Relaxed structures: SrIrZnSn

In SrIrZnSn, one Sn atom in 8 was replaced by In, Sb or Pb. All runs used one cell of 32 atoms, in which the atoms and the lattice relaxed.

SrIrZnSn (R3m), relaxed in PBEsol:
{"group": "R3m", "cell": {"a": 4.416, "c": 16.714}, "sites": [["Ir", "3a", 0, 0, 0.1932], ["Sn", "3a", 0, 0, 0.8034], ["Sr", "3a", 0, 0, 0], ["Zn", "3a", 0, 0, 0.5448]]}

SrIrZnSn (R3m), relaxed in r2SCAN+rVV10:
{"group": "R3m", "cell": {"a": 4.424, "c": 16.841}, "sites": [["Ir", "3a", 0, 0, 0.1933], ["Sn", "3a", 0, 0, 0.8041], ["Sr", "3a", 0, 0, 0.0002], ["Zn", "3a", 0, 0, 0.5437]]}

SrIrZnSn (R3m), relaxed in HSE03:
{"group": "R3m", "cell": {"a": 4.462, "c": 16.955}, "sites": [["Ir", "3a", 0, 0, 0.1921], ["Sn", "3a", 0, 0, 0.8054], ["Sr", "3a", 0, 0, 0.0012], ["Zn", "3a", 0, 0, 0.5426]]}

SrIrZnSn (R3m), relaxed in HSE06:
{"group": "R3m", "cell": {"a": 4.459, "c": 16.947}, "sites": [["Ir", "3a", 0, 0, 0.1922], ["Sn", "3a", 0, 0, 0.8057], ["Sr", "3a", 0, 0, 0.0013], ["Zn", "3a", 0, 0, 0.5423]]}

In substituting for Sn in SrIrZnSn (R3m), 1 in 8, relaxed in r2SCAN:
{"group": "R3m", "cell": {"a": 8.864, "c": 34.073}, "sites": [["In", "3a", 0, 0, 0.9018], ["Ir", "3a", 0, 0, 0.0966], ["Ir", "3a", 0, 0, 0.5958], ["Ir", "9b", 0, 0.5, 0.0965], ["Ir", "9b", 0.1685, 0.337, 0.931], ["Sn", "3a", 0, 0, 0.4021], ["Sn", "9b", 0.0004, 0.5002, 0.4023], ["Sn", "9b", 0.1669, 0.3338, 0.2352], ["Sr", "3a", 0, 0, 0.4998], ["Sr", "3a", 0, 0, 0.9998], ["Sr", "9b", 0.167, 0.3341, 0.3333], ["Sr", "9b", 0.1676, 0.3352, 0.8334], ["Zn", "3a", 0, 0, 0.2728], ["Zn", "3a", 0, 0, 0.7726], ["Zn", "9b", 0.1667, 0.3334, 0.105], ["Zn", "9b", 0.1677, 0.3354, 0.6047]]}

In substituting for Sn in SrIrZnSn (R3m), 1 in 8, relaxed in PBEsol:
{"group": "R3m", "cell": {"a": 8.817, "c": 33.535}, "sites": [["In", "3a", 0, 0, 0.9012], ["Ir", "3a", 0, 0, 0.0967], ["Ir", "3a", 0, 0, 0.5959], ["Ir", "9b", 0, 0.5, 0.0966], ["Ir", "9b", 0.1684, 0.3369, 0.931], ["Sn", "3a", 0, 0, 0.4014], ["Sn", "9b", 0.0003, 0.5001, 0.4017], ["Sn", "9b", 0.1668, 0.3335, 0.2345], ["Sr", "3a", 0, 0, 0.4997], ["Sr", "3a", 0, 0, 0.9997], ["Sr", "9b", 0.1673, 0.3345, 0.3332], ["Sr", "9b", 0.1676, 0.3351, 0.8333], ["Zn", "3a", 0, 0, 0.2737], ["Zn", "3a", 0, 0, 0.7732], ["Zn", "9b", 0.1668, 0.3335, 0.1058], ["Zn", "9b", 0.1677, 0.3353, 0.6053]]}

In substituting for Sn in SrIrZnSn (R3m), 1 in 8, relaxed in r2SCAN+rVV10:
{"group": "R3m", "cell": {"a": 8.831, "c": 33.798}, "sites": [["In", "3a", 0, 0, 0.9015], ["Ir", "3a", 0, 0, 0.0968], ["Ir", "3a", 0, 0, 0.596], ["Ir", "9b", 0, 0.5, 0.0967], ["Ir", "9b", 0.1684, 0.3369, 0.931], ["Sn", "3a", 0, 0, 0.4018], ["Sn", "9b", 0.0004, 0.5002, 0.402], ["Sn", "9b", 0.1669, 0.3338, 0.2349], ["Sr", "3a", 0, 0, 0.4998], ["Sr", "3a", 0, 0, 0.9998], ["Sr", "9b", 0.1671, 0.3343, 0.3333], ["Sr", "9b", 0.1676, 0.3352, 0.8334], ["Zn", "3a", 0, 0, 0.273], ["Zn", "3a", 0, 0, 0.7728], ["Zn", "9b", 0.1667, 0.3335, 0.1052], ["Zn", "9b", 0.1677, 0.3354, 0.6048]]}

In substituting for Sn in SrIrZnSn (R3m), 1 in 8, relaxed in HSE03:
{"group": "R3m", "cell": {"a": 8.907, "c": 34.039}, "sites": [["In", "3a", 0, 0, 0.0979], ["Ir", "3a", 0, 0, 0.4046], ["Ir", "3a", 0, 0, 0.9038], ["Ir", "9b", 0.0041, 0.5021, 0.4028], ["Ir", "9b", 0.1667, 0.3334, 0.2373], ["Sn", "3a", 0, 0, 0.5976], ["Sn", "9b", 0.0007, 0.5003, 0.0978], ["Sn", "9b", 0.1669, 0.3338, 0.9307], ["Sr", "3a", 0, 0, 0.4999], ["Sr", "3a", 0, 0, 0.9996], ["Sr", "9b", 0.0008, 0.5004, 0.9995], ["Sr", "9b", 0.0026, 0.5013, 0.4996], ["Zn", "3a", 0, 0, 0.2278], ["Zn", "3a", 0, 0, 0.7274], ["Zn", "9b", 0.0002, 0.5001, 0.2287], ["Zn", "9b", 0.0019, 0.5009, 0.7289]]}

In substituting for Sn in SrIrZnSn (R3m), 1 in 8, relaxed in HSE06:
{"group": "R3m", "cell": {"a": 8.902, "c": 34.024}, "sites": [["In", "3a", 0, 0, 0.0977], ["Ir", "3a", 0, 0, 0.4046], ["Ir", "3a", 0, 0, 0.9038], ["Ir", "9b", 0.0041, 0.502, 0.4028], ["Ir", "9b", 0.1667, 0.3334, 0.2373], ["Sn", "3a", 0, 0, 0.5974], ["Sn", "9b", 0.0007, 0.5004, 0.0977], ["Sn", "9b", 0.1669, 0.3338, 0.9306], ["Sr", "3a", 0, 0, 0.4998], ["Sr", "3a", 0, 0, 0.9996], ["Sr", "9b", 0.0007, 0.5004, 0.9994], ["Sr", "9b", 0.0027, 0.5013, 0.4996], ["Zn", "3a", 0, 0, 0.228], ["Zn", "3a", 0, 0, 0.7277], ["Zn", "9b", 0.0002, 0.5001, 0.2289], ["Zn", "9b", 0.0018, 0.5009, 0.729]]}

Sb substituting for Sn in SrIrZnSn (R3m), 1 in 8, relaxed in r2SCAN:
{"group": "R3m", "cell": {"a": 8.891, "c": 33.853}, "sites": [["Ir", "3a", 0, 0, 0.0964], ["Ir", "3a", 0, 0, 0.597], ["Ir", "9b", 0.0036, 0.5018, 0.5956], ["Ir", "9b", 0.1668, 0.3335, 0.4299], ["Sb", "3a", 0, 0, 0.9019], ["Sn", "3a", 0, 0, 0.4027], ["Sn", "9b", 0.0017, 0.5008, 0.903], ["Sn", "9b", 0.167, 0.334, 0.7356], ["Sr", "3a", 0, 0, 0.5004], ["Sr", "3a", 0, 0, 0.9998], ["Sr", "9b", 0.0011, 0.5006, 0.0006], ["Sr", "9b", 0.0012, 0.5006, 0.4999], ["Zn", "3a", 0, 0, 0.2718], ["Zn", "3a", 0, 0, 0.7709], ["Zn", "9b", 0.0025, 0.5013, 0.2721], ["Zn", "9b", 0.1667, 0.3333, 0.105]]}

Sb substituting for Sn in SrIrZnSn (R3m), 1 in 8, relaxed in PBEsol:
{"group": "R3m", "cell": {"a": 8.841, "c": 33.337}, "sites": [["Ir", "3a", 0, 0, 0.0965], ["Ir", "3a", 0, 0, 0.5969], ["Ir", "9b", 0.0035, 0.5018, 0.5957], ["Ir", "9b", 0.1668, 0.3335, 0.43], ["Sb", "3a", 0, 0, 0.9013], ["Sn", "3a", 0, 0, 0.402], ["Sn", "9b", 0.0015, 0.5008, 0.9023], ["Sn", "9b", 0.1671, 0.3341, 0.7349], ["Sr", "3a", 0, 0, 0.5003], ["Sr", "3a", 0, 0, 0.9997], ["Sr", "9b", 0.0014, 0.5007, 0.0005], ["Sr", "9b", 0.0015, 0.5008, 0.4998], ["Zn", "3a", 0, 0, 0.2724], ["Zn", "3a", 0, 0, 0.7715], ["Zn", "9b", 0.0024, 0.5012, 0.2729], ["Zn", "9b", 0.1667, 0.3333, 0.1057]]}

Sb substituting for Sn in SrIrZnSn (R3m), 1 in 8, relaxed in r2SCAN+rVV10:
{"group": "R3m", "cell": {"a": 8.856, "c": 33.589}, "sites": [["Ir", "3a", 0, 0, 0.0965], ["Ir", "3a", 0, 0, 0.5971], ["Ir", "9b", 0.0035, 0.5017, 0.5957], ["Ir", "9b", 0.1668, 0.3335, 0.4301], ["Sb", "3a", 0, 0, 0.9016], ["Sn", "3a", 0, 0, 0.4023], ["Sn", "9b", 0.0016, 0.5008, 0.9026], ["Sn", "9b", 0.167, 0.334, 0.7353], ["Sr", "3a", 0, 0, 0.5004], ["Sr", "3a", 0, 0, 0.9998], ["Sr", "9b", 0.0012, 0.5006, 0.0006], ["Sr", "9b", 0.0013, 0.5006, 0.4999], ["Zn", "3a", 0, 0, 0.272], ["Zn", "3a", 0, 0, 0.771], ["Zn", "9b", 0, 0.5, 0.7718], ["Zn", "9b", 0.0025, 0.5012, 0.2723]]}

Sb substituting for Sn in SrIrZnSn (R3m), 1 in 8, relaxed in HSE03:
{"group": "R3m", "cell": {"a": 8.935, "c": 33.8}, "sites": [["Ir", "3a", 0, 0, 0.4036], ["Ir", "3a", 0, 0, 0.9041], ["Ir", "9b", 0.0002, 0.5001, 0.9039], ["Ir", "9b", 0.1686, 0.3372, 0.7382], ["Sb", "3a", 0, 0, 0.0976], ["Sn", "3a", 0, 0, 0.5969], ["Sn", "9b", 0.0009, 0.5004, 0.5973], ["Sn", "9b", 0.1676, 0.3351, 0.4299], ["Sr", "3a", 0, 0, 0.4991], ["Sr", "3a", 0, 0, 0.9998], ["Sr", "9b", 0.1672, 0.3343, 0.3322], ["Sr", "9b", 0.1675, 0.3351, 0.8329], ["Zn", "3a", 0, 0, 0.2297], ["Zn", "3a", 0, 0, 0.7287], ["Zn", "9b", 0, 0.5, 0.2288], ["Zn", "9b", 0.1679, 0.3357, 0.0617]]}

Sb substituting for Sn in SrIrZnSn (R3m), 1 in 8, relaxed in HSE06:
{"group": "R3m", "cell": {"a": 8.93, "c": 33.784}, "sites": [["Ir", "3a", 0, 0, 0.0959], ["Ir", "3a", 0, 0, 0.5965], ["Ir", "9b", 0.0039, 0.502, 0.5951], ["Ir", "9b", 0.1668, 0.3336, 0.4295], ["Sb", "3a", 0, 0, 0.9025], ["Sn", "3a", 0, 0, 0.4032], ["Sn", "9b", 0.0019, 0.5009, 0.9035], ["Sn", "9b", 0.1671, 0.3342, 0.7361], ["Sr", "3a", 0, 0, 0.0003], ["Sr", "3a", 0, 0, 0.501], ["Sr", "9b", 0.0009, 0.5005, 0.0012], ["Sr", "9b", 0.0017, 0.5009, 0.5004], ["Zn", "3a", 0, 0, 0.2712], ["Zn", "3a", 0, 0, 0.7701], ["Zn", "9b", 0.0024, 0.5012, 0.2714], ["Zn", "9b", 0.1667, 0.3334, 0.1044]]}

Pb substituting for Sn in SrIrZnSn (R3m), 1 in 8, relaxed in r2SCAN:
{"group": "R3m", "cell": {"a": 8.891, "c": 33.945}, "sites": [["Ir", "3a", 0, 0, 0.0966], ["Ir", "3a", 0, 0, 0.5965], ["Ir", "9b", 0.1668, 0.3336, 0.43], ["Ir", "9b", 0.1683, 0.3367, 0.9307], ["Pb", "3a", 0, 0, 0.8984], ["Sn", "3a", 0, 0, 0.4025], ["Sn", "9b", 0, 0.5, 0.4023], ["Sn", "9b", 0.1668, 0.3336, 0.2361], ["Sr", "3a", 0, 0, 0.5002], ["Sr", "3a", 0, 0, 0.999], ["Sr", "9b", 0.0004, 0.5002, 0.0004], ["Sr", "9b", 0.1695, 0.339, 0.833], ["Zn", "3a", 0, 0, 0.2726], ["Zn", "3a", 0, 0, 0.7722], ["Zn", "9b", 0.1668, 0.3336, 0.1046], ["Zn", "9b", 0.1668, 0.3336, 0.6054]]}

Pb substituting for Sn in SrIrZnSn (R3m), 1 in 8, relaxed in PBEsol:
{"group": "R3m", "cell": {"a": 8.842, "c": 33.424}, "sites": [["Ir", "3a", 0, 0, 0.4035], ["Ir", "3a", 0, 0, 0.9034], ["Ir", "9b", 0.0003, 0.5001, 0.9033], ["Ir", "9b", 0.0032, 0.5016, 0.4026], ["Pb", "3a", 0, 0, 0.1023], ["Sn", "3a", 0, 0, 0.5982], ["Sn", "9b", 0.0003, 0.5001, 0.0979], ["Sn", "9b", 0.1668, 0.3335, 0.9317], ["Sr", "3a", 0, 0, 0.001], ["Sr", "3a", 0, 0, 0.4999], ["Sr", "9b", 0.0063, 0.5032, 0.5004], ["Sr", "9b", 0.1668, 0.3336, 0.333], ["Zn", "3a", 0, 0, 0.2268], ["Zn", "3a", 0, 0, 0.7266], ["Zn", "9b", 0.0003, 0.5002, 0.2281], ["Zn", "9b", 0.0004, 0.5002, 0.7272]]}

Pb substituting for Sn in SrIrZnSn (R3m), 1 in 8, relaxed in r2SCAN+rVV10:
{"group": "R3m", "cell": {"a": 8.857, "c": 33.676}, "sites": [["Ir", "3a", 0, 0, 0.0967], ["Ir", "3a", 0, 0, 0.5966], ["Ir", "9b", 0.1668, 0.3336, 0.4301], ["Ir", "9b", 0.1683, 0.3365, 0.9308], ["Pb", "3a", 0, 0, 0.8981], ["Sn", "3a", 0, 0, 0.4022], ["Sn", "9b", 0.0001, 0.5, 0.402], ["Sn", "9b", 0.1668, 0.3336, 0.2358], ["Sr", "3a", 0, 0, 0.5002], ["Sr", "3a", 0, 0, 0.999], ["Sr", "9b", 0.0003, 0.5001, 0.0004], ["Sr", "9b", 0.1695, 0.3391, 0.833], ["Zn", "3a", 0, 0, 0.2728], ["Zn", "3a", 0, 0, 0.7725], ["Zn", "9b", 0.1668, 0.3336, 0.1048], ["Zn", "9b", 0.1668, 0.3336, 0.6056]]}

Pb substituting for Sn in SrIrZnSn (R3m), 1 in 8, relaxed in HSE03:
{"group": "R3m", "cell": {"a": 8.934, "c": 33.902}, "sites": [["Ir", "3a", 0, 0, 0.0961], ["Ir", "3a", 0, 0, 0.596], ["Ir", "9b", 0.1668, 0.3335, 0.4295], ["Ir", "9b", 0.1684, 0.3369, 0.9302], ["Pb", "3a", 0, 0, 0.8989], ["Sn", "3a", 0, 0, 0.4029], ["Sn", "9b", 0.0001, 0.5, 0.4027], ["Sn", "9b", 0.1669, 0.3337, 0.2365], ["Sr", "3a", 0, 0, 0.5007], ["Sr", "3a", 0, 0, 0.9996], ["Sr", "9b", 0.0005, 0.5003, 0.0009], ["Sr", "9b", 0.1697, 0.3394, 0.8334], ["Zn", "3a", 0, 0, 0.2722], ["Zn", "3a", 0, 0, 0.7719], ["Zn", "9b", 0.1668, 0.3336, 0.1042], ["Zn", "9b", 0.1669, 0.3337, 0.6051]]}

Pb substituting for Sn in SrIrZnSn (R3m), 1 in 8, relaxed in HSE06:
{"group": "R3m", "cell": {"a": 8.929, "c": 33.887}, "sites": [["Ir", "3a", 0, 0, 0.0961], ["Ir", "3a", 0, 0, 0.596], ["Ir", "9b", 0.1668, 0.3336, 0.4295], ["Ir", "9b", 0.1684, 0.3368, 0.9302], ["Pb", "3a", 0, 0, 0.899], ["Sn", "3a", 0, 0, 0.403], ["Sn", "9b", 0, 0.5, 0.4028], ["Sn", "9b", 0.1669, 0.3337, 0.2366], ["Sr", "3a", 0, 0, 0.5007], ["Sr", "3a", 0, 0, 0.9996], ["Sr", "9b", 0.0005, 0.5003, 0.001], ["Sr", "9b", 0.1697, 0.3394, 0.8335], ["Zn", "3a", 0, 0, 0.272], ["Zn", "3a", 0, 0, 0.7717], ["Zn", "9b", 0.1668, 0.3336, 0.1041], ["Zn", "9b", 0.1669, 0.3337, 0.6049]]}
